Relaxed structures: Li2TaNbO6

In Li2TaNbO6, one O atom in 24 (site 1 of 2) was replaced by N or As. All runs used one cell of 40 atoms, in which the atoms and the lattice relaxed.

N substituting for O (site 1 of 2) in Li2TaNbO6 (R3), 1 in 24, spin-polarized, relaxed in PBE (VASP):
40
Lattice="-5.2541 3.0744 -4.8501 5.2691 3.0778 -4.8641 0.0045 -6.0152 -4.7717" pbc="T T T"
Nb 0.039 0.121 -12.368
O -1.584 0.255 -10.959
O 0.912 1.405 -10.965
O 0.702 -1.326 -10.943
Li 2.629 -1.414 -10.058
Li 0.009 3.125 -10.089
Li -2.655 -1.325 -10.041
Li 0.031 0.09 -9.406
O 1.988 -0.006 -8.366
O -0.929 1.79 -8.367
O 1.599 2.948 -8.386
O -0.655 4.541 -8.389
O -3.514 -2.776 -8.315
O 1.757 -2.792 -8.319
N -1.036 -1.554 -8.34
O 4.248 -1.587 -8.335
O -3.369 0.013 -8.316
Nb -2.636 1.569 -7.561
Nb 2.628 1.592 -7.554
Nb 0.051 -2.988 -7.492
Ta 2.657 -1.442 -6.964
Ta -0.009 3.101 -6.984
Ta -2.591 -1.482 -6.903
O 0.917 -1.629 -6.142
O -1.903 0.129 -6.133
O 3.311 0.145 -6.114
O -4.21 1.713 -6.105
O 1.039 1.724 -6.149
O -1.703 2.899 -6.123
O 3.552 2.894 -6.136
O 0.684 -4.424 -6.036
O -1.584 -2.844 -6.037
Li 0.028 0.082 -5.226
Li -2.645 1.597 -4.532
Li 2.678 1.567 -4.523
Li -0.049 -3.026 -4.437
O -0.92 -1.29 -3.486
O 1.584 -0.12 -3.5
O -0.663 1.466 -3.518
Ta 0.003 0.001 -2.1

As substituting for O (site 1 of 2) in Li2TaNbO6 (R3), 1 in 24, spin-polarized, relaxed in PBE (VASP):
40
Lattice="-5.6041 3.6326 -5.743 5.1698 3.5842 -5.2978 -0.1784 -5.4632 -4.4161" pbc="T T T"
Nb -0.437 1.361 -13.286
O -2.13 1.65 -11.903
O 0.327 2.841 -11.899
O 0.194 0.085 -11.74
Li -0.619 4.641 -11.497
Li -3.229 0.146 -10.935
Li 2.051 0.04 -10.696
Li -0.659 1.675 -10.555
O -0.921 5.174 -9.56
As -1.074 -0.584 -9.159
O 1.428 3.527 -9.069
O -1.379 2.513 -9.035
O 1.954 0.589 -8.753
O -3.736 0.8 -8.826
O -3.847 -2.081 -8.615
O 4.174 -0.911 -8.413
O 1.565 -2.283 -8.178
Nb -3.1 2.462 -8.104
Nb 2.396 2.287 -7.968
Ta -0.311 3.822 -7.929
Nb -0.244 -2.154 -7.438
Ta -3.047 -0.583 -7.3
Ta 2.453 -0.736 -7.226
O -2.044 3.9 -7.013
O 0.591 2.521 -6.865
O -4.804 2.657 -6.943
O 3.216 3.838 -6.815
O -2.413 1.057 -6.527
O -2.024 -1.884 -6.364
O 0.672 -0.68 -6.39
O 2.977 0.972 -6.373
O 0.306 -3.544 -5.813
Li -0.267 1.032 -5.821
Li -2.707 1.603 -4.592
Li 2.595 1.529 -4.452
Li -0.089 -2.893 -3.965
O -0.701 1.6 -3.812
O -1.01 -1.22 -3.399
O 1.595 0.089 -3.415
Ta -0.183 0.323 -2.255
